Relaxed structures: MoGe2

Superlattices of MoGe2 and VGe2 were built with (110) interfaces. Each has n planes of Mo and then n of V, and n was varied. Each stands free: its atoms and lattice relaxed, so the two kinds of layer share one in-plane lattice. The two pure crystals are given unstrained, in the same structure.

MoGe2 (I4/mmm), relaxed in optPBE-vdW (VASP):
{"group": "I4/mmm", "cell": {"a": 3.352, "c": 8.327}, "sites": [["Ge", "4e", 0, 0, 0.3387], ["Mo", "2a", 0, 0, 0]]}

MoGe2 (I4/mmm), relaxed in r2SCAN+SOC (our DFT code):
{"group": "I4/mmm", "cell": {"a": 3.319, "c": 8.19}, "sites": [["Ge", "4e", 0, 0, 0.3384], ["Mo", "2a", 0, 0, 0]]}

MoGe2 (I4/mmm), relaxed in HSE06 (our DFT code):
{"group": "I4/mmm", "cell": {"a": 3.303, "c": 8.159}, "sites": [["Ge", "4e", 0, 0, 0.3386], ["Mo", "2a", 0, 0, 0]]}

VMoGe4 (Cmmm), 1 + 1 superlattice, relaxed in PBEsol (our DFT code):
{"group": "Cmmm", "cell": {"a": 4.629, "b": 8.171, "c": 4.626}, "sites": [["Ge", "4i", 0, 0.3369, 0], ["Ge", "4j", 0, 0.1605, 0.5], ["Mo", "2c", 0, 0.5, 0.5], ["V", "2a", 0, 0, 0]]}

VMoGe4 (Cmmm), 1 + 1 superlattice, relaxed in LDA (GPAW):
{"group": "Cmmm", "cell": {"a": 4.594, "b": 8.111, "c": 4.591}, "sites": [["Ge", "4i", 0, 0.337, 0], ["Ge", "4j", 0, 0.1604, 0.5], ["Mo", "2c", 0, 0.5, 0.5], ["V", "2a", 0, 0, 0]]}

VMoGe4 (Cmmm), 1 + 1 superlattice, relaxed in optPBE-vdW (VASP):
{"group": "Cmmm", "cell": {"a": 4.71, "b": 8.313, "c": 4.706}, "sites": [["Ge", "4i", 0, 0.3379, 0], ["Ge", "4j", 0, 0.1596, 0.5], ["Mo", "2c", 0, 0.5, 0.5], ["V", "2a", 0, 0, 0]]}

VMoGe4 (Cmmm), 1 + 1 superlattice, relaxed in r2SCAN+SOC (our DFT code):
{"group": "Cmmm", "cell": {"a": 4.658, "b": 8.184, "c": 4.654}, "sites": [["Ge", "4i", 0, 0.3371, 0], ["Ge", "4j", 0, 0.1603, 0.5], ["Mo", "2c", 0, 0.5, 0.5], ["V", "2a", 0, 0, 0]]}

VMoGe4 (Cmmm), 1 + 1 superlattice, relaxed in HSE06 (our DFT code):
{"group": "Cmmm", "cell": {"a": 4.632, "b": 8.162, "c": 4.628}, "sites": [["Ge", "4i", 0, 0.3376, 0], ["Ge", "4j", 0, 0.1602, 0.5], ["Mo", "2c", 0, 0.5, 0.5], ["V", "2a", 0, 0, 0]]}

VMoGe4 (Cmme), 2 + 2 superlattice, relaxed in PBEsol (our DFT code):
{"group": "Cmme", "cell": {"a": 4.625, "b": 8.181, "c": 9.24}, "sites": [["Ge", "8m", 0, 0.0873, 0.6279], ["Ge", "8m", 0, 0.0891, 0.1225], ["Mo", "4g", 0, 0.25, 0.3756], ["V", "4g", 0, 0.25, 0.8756]]}

VMoGe4 (Cmme), 2 + 2 superlattice, relaxed in LDA (GPAW):
{"group": "Cmme", "cell": {"a": 4.59, "b": 8.121, "c": 9.17}, "sites": [["Ge", "8m", 0, 0.0874, 0.628], ["Ge", "8m", 0, 0.0893, 0.1224], ["Mo", "4g", 0, 0.25, 0.3756], ["V", "4g", 0, 0.25, 0.8756]]}

VMoGe4 (Cmme), 2 + 2 superlattice, relaxed in optPBE-vdW (VASP):
{"group": "Cmme", "cell": {"a": 4.705, "b": 8.325, "c": 9.402}, "sites": [["Ge", "8m", 0, 0.0881, 0.6277], ["Ge", "8m", 0, 0.0902, 0.1227], ["Mo", "4g", 0, 0.25, 0.3758], ["V", "4g", 0, 0.25, 0.8753]]}

VMoGe4 (Cmme), 2 + 2 superlattice, relaxed in r2SCAN+SOC (our DFT code):
{"group": "Cmme", "cell": {"a": 4.654, "b": 8.193, "c": 9.297}, "sites": [["Ge", "8m", 0, 0.0876, 0.6278], ["Ge", "8m", 0, 0.0893, 0.1226], ["Mo", "4g", 0, 0.25, 0.3756], ["V", "4g", 0, 0.25, 0.8757]]}

VMoGe4 (Cmme), 2 + 2 superlattice, relaxed in HSE06 (our DFT code):
{"group": "Cmme", "cell": {"a": 4.627, "b": 8.168, "c": 9.249}, "sites": [["Ge", "8m", 0, 0.0878, 0.6279], ["Ge", "8m", 0, 0.0897, 0.1226], ["Mo", "4g", 0, 0.25, 0.3756], ["V", "4g", 0, 0.25, 0.8758]]}

VGe2 (I4/mmm), relaxed in optPBE-vdW (VASP):
{"group": "I4/mmm", "cell": {"a": 3.297, "c": 8.315}, "sites": [["Ge", "4e", 0, 0, 0.3401], ["V", "2a", 0, 0, 0]]}

VGe2 (I4/mmm), relaxed in r2SCAN+SOC (our DFT code):
{"group": "I4/mmm", "cell": {"a": 3.259, "c": 8.177}, "sites": [["Ge", "4e", 0, 0, 0.3392], ["V", "2a", 0, 0, 0]]}
